Relaxed structures: CdAuP3

Biaxial strain was applied to CdAuP3 in the (010) plane. Positive strain is tensile. Indices refer to the conventional cell of the ordered crystal (C2/m). The atoms and the rest of the lattice relaxed, so that the only stress is the imposed one.

CdAuP3 (C2/m), -1% biaxial strain in the (010) plane, relaxed in PBEsol (GPAW):
{"group": "C2/m", "cell": {"a": 6.209, "b": 14.865, "c": 4.799, "beta": 118.05}, "sites": [["Au", "4f", 0.25, 0.25, 0.5], ["Cd", "4g", 0, 0.1256, 0], ["P", "4i", 0.1825, 0.5, 0.5091], ["P", "8j", 0.1803, 0.3838, 0.2101]]}

CdAuP3 (C2/m), -2% biaxial strain in the (010) plane, relaxed in PBEsol (GPAW):
{"group": "C2/m", "cell": {"a": 6.147, "b": 14.978, "c": 4.75, "beta": 118.05}, "sites": [["Au", "4f", 0.25, 0.25, 0.5], ["Cd", "4g", 0, 0.1256, 0], ["P", "4i", 0.1846, 0.5, 0.5122], ["P", "8j", 0.1812, 0.3839, 0.2127]]}

CdAuP3 (C2/m), -3% biaxial strain in the (010) plane, relaxed in PBEsol (GPAW):
{"group": "C2/m", "cell": {"a": 6.084, "b": 15.099, "c": 4.702, "beta": 118.05}, "sites": [["Au", "4f", 0.25, 0.25, 0.5], ["Cd", "4g", 0, 0.1257, 0], ["P", "4i", 0.1867, 0.5, 0.5153], ["P", "8j", 0.182, 0.384, 0.2154]]}

CdAuP3 (C2/m), -3% biaxial strain in the (010) plane, other dimensions held, relaxed in PBEsol (GPAW):
{"group": "C2/m", "cell": {"a": 6.084, "b": 14.757, "c": 4.702, "beta": 118.05}, "sites": [["Au", "4f", 0.25, 0.25, 0.5], ["Cd", "4g", 0, 0.1249, 0], ["P", "4i", 0.1865, 0.5, 0.5161], ["P", "8j", 0.1824, 0.3846, 0.2119]]}
